Relaxed structures: In6PtGe2O9

One point defect at a time was put into In6PtGe2O9: O vacancy (14-fold site); Ge-on-In antisite. The perfect cell has 36 atoms. Its lattice was held, and the atoms relaxed.

In6PtGe2O9 (Fm-3m), relaxed in PBE (VASP):
{"group": "Fm-3m", "cell": {"a": 10.241}, "sites": [["Ge", "8c", 0.25, 0.25, 0.25], ["In", "24e", 0, 0, 0.2609], ["O", "4b", 0, 0, 0.5], ["O", "32f", 0.1496, 0.1496, 0.3504], ["Pt", "4a", 0, 0, 0]]}

A neutral O vacancy (14-fold site) in In6PtGe2O9 (Fm-3m), 36-atom cell, spin-polarized, relaxed in PBE (VASP):
{"group": "P4/mmm", "cell": {"a": 7.242, "c": 10.241}, "sites": [["Ge", "4i", 0, 0.5, 0.253], ["In", "2g", 0, 0, 0.2544], ["In", "2h", 0.5, 0.5, 0.2394], ["In", "4j", 0.2611, 0.2611, 0], ["In", "4k", 0.2457, 0.2457, 0.5], ["O", "1c", 0.5, 0.5, 0], ["O", "8s", 0, 0.2949, 0.3534], ["O", "8t", 0.2002, 0.5, 0.1511], ["Pt", "1a", 0, 0, 0], ["Pt", "1d", 0.5, 0.5, 0.5]]}

A neutral Ge-on-In antisite in In6PtGe2O9 (Fm-3m), 36-atom cell, relaxed in PBE (VASP):
36
Lattice="3.6208 3.6208 -5.1206 3.6208 3.6208 5.1206 7.2416 -7.2416 0" pbc="T T T"
O 7.247 -2.077 -3.608
O 5.151 0.019 -3.608
O 9.324 -0.031 -3.536
O 7.197 2.096 -3.536
In 10.844 -3.626 -2.493
In 7.215 -0.013 -2.45
Ge 10.81 -0.028 -2.527
Ge 7.2 3.582 -2.527
O 8.679 -3.585 -1.562
O 3.643 1.451 -1.562
O 10.831 -1.511 -1.52
O 10.825 1.395 -1.471
O 5.717 3.603 -1.52
O 8.623 3.597 -1.471
In 9.133 -5.337 -0.009
In 9.107 -1.91 0.043
In 12.605 -1.865 -0.031
In 5.318 1.879 0.043
In 9.115 1.887 -0.018
O 10.781 -3.689 0.084
In 5.355 -1.873 0.142
Pt 7.239 0.011 0.238
O 10.889 -1.419 1.481
O 5.809 3.661 1.481
O 8.627 -3.633 1.554
O 3.595 1.399 1.554
In 10.841 -3.628 2.41
Ge 10.872 0.043 2.493
Ge 7.271 3.644 2.493
Ge 7.385 0.157 2.895
O 9.398 0.045 3.503
O 7.273 2.17 3.503
O 7.291 0.062 4.824
Pt 10.87 -3.6 5.077
In 8.967 -1.739 5.095
In 5.489 1.739 5.095
